Relaxed structures: Pd8CuIn2

The outermost plane of In on both faces of a (100) film of Pd8CuIn2 was replaced by Ga, Ag or Sn. The film has 22 atoms in its cell. They relaxed, at the in-plane lattice that an earlier step gave it.

A (100) film of Pd8CuIn2, about 13 Å thick (on the ordered crystal's own axes), relaxed in PBEsol:
22
Lattice="4.0456 0 0 0 6.2085 0 0 0 25.5348" pbc="T T F"
In 0 5.091 6.611
Pd 2.023 0.702 7.195
Pd 0 2.524 7.6
Pd 2.023 4.354 8.235
Pd 0 0.175 8.943
Cu 2.023 2.003 9.434
Pd 0 3.817 9.958
Pd 2.023 5.819 10.667
Pd 0 1.422 11.314
Pd 2.023 3.26 11.729
In 0 5.024 12.365
In 2.023 1.012 13.17
Pd 0 2.776 13.806
Pd 2.023 4.614 14.221
Pd 0 0.217 14.868
Pd 2.023 2.219 15.577
Cu 0 4.033 16.1
Pd 2.023 5.861 16.592
Pd 0 1.682 17.3
Pd 2.023 3.512 17.935
Pd 0 5.334 18.339
In 2.023 0.945 18.924

A (100) film of Pd8CuIn2, about 13 Å thick (on the ordered crystal's own axes), relaxed in r2SCAN:
22
Lattice="4.0456 0 0 0 6.2085 0 0 0 25.5348" pbc="T T F"
In 0 5.129 6.526
Pd 2.023 0.732 7.079
Pd 0 2.563 7.496
Pd 2.023 4.387 8.16
Pd 0 0.209 8.883
Cu 2.023 2.018 9.366
Pd 0 3.816 9.907
Pd 2.023 5.827 10.64
Pd 0 1.412 11.309
Pd 2.023 3.255 11.704
In 0 5.012 12.345
In 2.023 1.024 13.19
Pd 0 2.781 13.831
Pd 2.023 4.624 14.225
Pd 0 0.209 14.895
Pd 2.023 2.22 15.628
Cu 0 4.018 16.169
Pd 2.023 5.827 16.652
Pd 0 1.649 17.375
Pd 2.023 3.473 18.039
Pd 0 5.304 18.455
In 2.023 0.907 19.009

A (100) film of Pd8CuIn2, about 13 Å thick (on the ordered crystal's own axes), with Ga for the outermost In, relaxed in PBEsol:
22
Lattice="4.0456 0 0 0 6.2085 0 0 0 25.3127" pbc="T T F"
Ga 0 5.044 6.82
Pd 2.023 0.633 7.072
Pd 0 2.538 7.462
Pd 2.023 4.34 8.106
Pd 0 0.202 8.841
Cu 2.023 1.994 9.301
Pd 0 3.815 9.836
Pd 2.023 5.824 10.565
Pd 0 1.427 11.214
Pd 2.023 3.255 11.605
In 0 5.019 12.248
In 2.023 1.017 13.065
Pd 0 2.781 13.708
Pd 2.023 4.609 14.099
Pd 0 0.212 14.748
Pd 2.023 2.221 15.476
Cu 0 4.042 16.012
Pd 2.023 5.834 16.472
Pd 0 1.696 17.207
Pd 2.023 3.498 17.851
Pd 0 5.403 18.241
Ga 2.023 0.992 18.492

A (100) film of Pd8CuIn2, about 13 Å thick (on the ordered crystal's own axes), with Ga for the outermost In, relaxed in r2SCAN:
22
Lattice="4.0456 0 0 0 6.2085 0 0 0 25.3127" pbc="T T F"
Ga 0 5.091 6.747
Pd 2.023 0.653 6.946
Pd 0 2.581 7.353
Pd 2.023 4.376 8.033
Pd 0 0.242 8.781
Cu 2.023 2.011 9.225
Pd 0 3.815 9.784
Pd 2.023 5.834 10.539
Pd 0 1.418 11.21
Pd 2.023 3.25 11.579
In 0 5.007 12.227
In 2.023 1.029 13.086
Pd 0 2.786 13.734
Pd 2.023 4.618 14.103
Pd 0 0.202 14.773
Pd 2.023 2.221 15.529
Cu 0 4.025 16.087
Pd 2.023 5.794 16.532
Pd 0 1.66 17.279
Pd 2.023 3.455 17.96
Pd 0 5.383 18.366
Ga 2.023 0.945 18.565

A (100) film of Pd8CuIn2, about 13 Å thick (on the ordered crystal's own axes), with Ag for the outermost In, relaxed in PBEsol:
22
Lattice="4.0456 0 0 0 6.2085 0 0 0 25.3127" pbc="T T F"
Ag 0 5.099 6.443
Pd 2.023 0.75 7.17
Pd 0 2.5 7.596
Pd 2.023 4.341 8.128
Pd 0 0.136 8.826
Cu 2.023 2.015 9.373
Pd 0 3.849 9.861
Pd 2.023 5.823 10.556
Pd 0 1.432 11.173
Pd 2.023 3.274 11.636
In 0 5.037 12.273
In 2.023 0.999 13.039
Pd 0 2.762 13.677
Pd 2.023 4.604 14.139
Pd 0 0.213 14.757
Pd 2.023 2.187 15.452
Cu 0 4.021 15.94
Pd 2.023 5.9 16.487
Pd 0 1.695 17.185
Pd 2.023 3.536 17.717
Pd 0 5.286 18.143
Ag 2.023 0.938 18.869

A (100) film of Pd8CuIn2, about 13 Å thick (on the ordered crystal's own axes), with Ag for the outermost In, relaxed in r2SCAN:
22
Lattice="4.0456 0 0 0 6.2085 0 0 0 25.3127" pbc="T T F"
Ag 0 5.151 6.328
Pd 2.023 0.802 7.066
Pd 0 2.546 7.492
Pd 2.023 4.37 8.048
Pd 0 0.167 8.764
Cu 2.023 2.029 9.313
Pd 0 3.853 9.813
Pd 2.023 5.833 10.53
Pd 0 1.426 11.168
Pd 2.023 3.27 11.613
In 0 5.028 12.255
In 2.023 1.008 13.058
Pd 0 2.766 13.7
Pd 2.023 4.61 14.145
Pd 0 0.204 14.783
Pd 2.023 2.183 15.499
Cu 0 4.007 16
Pd 2.023 5.869 16.549
Pd 0 1.666 17.265
Pd 2.023 3.49 17.82
Pd 0 5.234 18.247
Ag 2.023 0.885 18.985

A (100) film of Pd8CuIn2, about 13 Å thick (on the ordered crystal's own axes), with Sn for the outermost In, relaxed in PBEsol:
22
Lattice="4.0456 0 0 0 6.2085 0 0 0 25.3127" pbc="T T F"
Sn 0 5.089 6.566
Pd 2.023 0.683 7.028
Pd 0 2.535 7.45
Pd 2.023 4.37 8.139
Pd 0 0.193 8.838
Cu 2.023 1.991 9.297
Pd 0 3.801 9.844
Pd 2.023 5.814 10.555
Pd 0 1.424 11.22
Pd 2.023 3.249 11.612
In 0 5.022 12.247
In 2.023 1.014 13.066
Pd 0 2.787 13.701
Pd 2.023 4.612 14.093
Pd 0 0.222 14.758
Pd 2.023 2.235 15.469
Cu 0 4.045 16.016
Pd 2.023 5.843 16.474
Pd 0 1.666 17.174
Pd 2.023 3.501 17.863
Pd 0 5.353 18.285
Sn 2.023 0.947 18.747

A (100) film of Pd8CuIn2, about 13 Å thick (on the ordered crystal's own axes), with Sn for the outermost In, relaxed in r2SCAN:
22
Lattice="4.0456 0 0 0 6.2085 0 0 0 25.3127" pbc="T T F"
Sn 0 5.129 6.478
Pd 2.023 0.715 6.909
Pd 0 2.575 7.343
Pd 2.023 4.404 8.061
Pd 0 0.225 8.773
Cu 2.023 2.007 9.226
Pd 0 3.797 9.793
Pd 2.023 5.823 10.525
Pd 0 1.414 11.212
Pd 2.023 3.244 11.59
In 0 5.011 12.227
In 2.023 1.025 13.086
Pd 0 2.792 13.723
Pd 2.023 4.622 14.101
Pd 0 0.213 14.787
Pd 2.023 2.239 15.52
Cu 0 4.029 16.086
Pd 2.023 5.811 16.539
Pd 0 1.632 17.252
Pd 2.023 3.461 17.97
Pd 0 5.321 18.404
Sn 2.023 0.907 18.834
